Computed properties of Co4ZrTiSi4 (P4/mmm)

This crystal was built from Co2ZrSi2 (I4/mmm) by making a 1 + 1 superlattice of Zr and Ti (100) planes.

The geometry is from r2SCAN (VASP, 450 eV cutoff) under symmetry constraints. Single-point runs followed with revTPSS (VASP). Values from PBEsol (VASP) and the machine-learned potential PET-OMat-S follow a separate relaxation.

Computing times, on virtual CPUs of a shared Intel Xeon server
Method | k-points | One run
r2SCAN (VASP) | 9×9×4 | not given
r2SCAN (GPAW) | 9×9×4 | 3 min on 8 CPUs
PBEsol (VASP) | 9×9×4 | not given
revTPSS (VASP) | 9×9×4 | not given
PET-OMat-S | n/a | under 1 s on 1 CPU
One run is the wall time to compute the 10-atom cell from scratch, at fixed geometry with those k-points, plus any analysis of its bands, orbitals and charges, which differs between methods.

The properties listed below are for a state with no moment on Co. The density of states is a broadened average over interpolated bands, and can be 20% or more from the value at the Fermi level itself.

Method | Formation energy (eV/atom) | Volume per atom (Å³) | Bulk modulus (GPa) | Density of states within 0.4 eV of E_F (states/eV per atom)
r2SCAN | −0.663 | 12.93 | n/a | 0.52
PBEsol | −0.789 | 12.82 | n/a | 0.61
PET-OMat-S | −0.704 | 13.22 | 174 | n/a
revTPSS | n/a | n/a | n/a | 0.57

It has no band gap in r2SCAN, and the states at the Fermi level are mainly Co d and Ti d.

At 0 K, PET-OMat-S finds no imaginary vibration in a supercell of 40 atoms.

The crystal is tetragonal, P4/mmm (No. 123), with a = 3.677 Å, c = 9.569 Å. Its sites are Si 2g (0, 0, 0.377), 2h (1/2, 1/2, 0.119); Co 4i (0, 1/2, 0.247); Ti 1a (0, 0, 0); Zr 1d (1/2, 1/2, 1/2).